Relaxed structures: Zr3Co8In

In Zr3Co8In, one Co atom in 24 (site 2 of 4) was replaced by Fe or Pd. All runs used one cell of 36 atoms, in which the atoms and the lattice relaxed.

Zr3Co8In (P3m1), spin-polarized, relaxed in r2SCAN:
{"group": "P3m1", "cell": {"a": 4.89, "c": 8.08}, "sites": [["Co", "1b", "1/3", "2/3", 0.4358], ["Co", "1b", "1/3", "2/3", 0.9433], ["Co", "3d", 0.1656, 0.3312, 0.6896], ["Co", "3d", 0.5014, 0.0027, 0.195], ["In", "1c", "2/3", "1/3", 0.8868], ["Zr", "1a", 0, 0, 0.0007], ["Zr", "1a", 0, 0, 0.3767], ["Zr", "1c", "2/3", "1/3", 0.5173]]}

Fe substituting for Co (site 2 of 4) in Zr3Co8In (P3m1), 1 in 24, spin-polarized, relaxed in r2SCAN:
{"group": "P31m", "cell": {"a": 8.504, "c": 8.041}, "sites": [["Co", "1a", 0, 0, 0.437], ["Co", "2b", "1/3", "2/3", 0.4357], ["Co", "2b", "1/3", "2/3", 0.9439], ["Co", "3c", 0, 0.1696, 0.1945], ["Co", "3c", 0, 0.8299, 0.6894], ["Co", "6d", 0.1654, 0.6654, 0.6895], ["Co", "6d", 0.1657, 0.4983, 0.1953], ["Fe", "1a", 0, 0, 0.9441], ["In", "3c", 0, 0.3311, 0.8868], ["Zr", "3c", 0, 0.333, 0.5162], ["Zr", "3c", 0, 0.6617, 0.0004], ["Zr", "3c", 0, 0.666, 0.3778]]}

Fe substituting for Co (site 2 of 4) in Zr3Co8In (P3m1), 1 in 24, spin-polarized, relaxed in PBEsol:
{"group": "P31m", "cell": {"a": 8.34, "c": 7.874}, "sites": [["Co", "1a", 0, 0, 0.4367], ["Co", "2b", "1/3", "2/3", 0.4378], ["Co", "2b", "1/3", "2/3", 0.9409], ["Co", "3c", 0, 0.1685, 0.1931], ["Co", "3c", 0, 0.8326, 0.691], ["Co", "6d", 0.1655, 0.4982, 0.1947], ["Co", "6d", 0.1661, 0.6662, 0.6904], ["Fe", "1a", 0, 0, 0.9413], ["In", "3c", 0, 0.3317, 0.8863], ["Zr", "3c", 0, 0.3331, 0.5218], ["Zr", "3c", 0, 0.6632, 0.9994], ["Zr", "3c", 0, 0.6664, 0.3744]]}

Pd substituting for Co (site 2 of 4) in Zr3Co8In (P3m1), 1 in 24, spin-polarized, relaxed in r2SCAN:
{"group": "P31m", "cell": {"a": 8.464, "c": 8.178}, "sites": [["Co", "1a", 0, 0, 0.4359], ["Co", "2b", "1/3", "2/3", 0.4358], ["Co", "2b", "1/3", "2/3", 0.943], ["Co", "3c", 0, 0.1715, 0.2036], ["Co", "3c", 0, 0.8292, 0.6812], ["Co", "6d", 0.1655, 0.5, 0.1949], ["Co", "6d", 0.1664, 0.668, 0.69], ["In", "3c", 0, 0.3377, 0.886], ["Pd", "1a", 0, 0, 0.9396], ["Zr", "3c", 0, 0.3337, 0.5193], ["Zr", "3c", 0, 0.6661, 0.3745], ["Zr", "3c", 0, 0.6685, 0.0027]]}

Pd substituting for Co (site 2 of 4) in Zr3Co8In (P3m1), 1 in 24, spin-polarized, relaxed in PBEsol:
{"group": "P31m", "cell": {"a": 8.349, "c": 7.951}, "sites": [["Co", "1a", 0, 0, 0.4376], ["Co", "2b", "1/3", "2/3", 0.4378], ["Co", "2b", "1/3", "2/3", 0.9406], ["Co", "3c", 0, 0.1717, 0.2034], ["Co", "3c", 0, 0.8292, 0.6791], ["Co", "6d", 0.1648, 0.4991, 0.1944], ["Co", "6d", 0.166, 0.6661, 0.6912], ["In", "3c", 0, 0.3361, 0.8852], ["Pd", "1a", 0, 0, 0.9399], ["Zr", "3c", 0, 0.3343, 0.5219], ["Zr", "3c", 0, 0.6643, 0.0018], ["Zr", "3c", 0, 0.6654, 0.374]]}
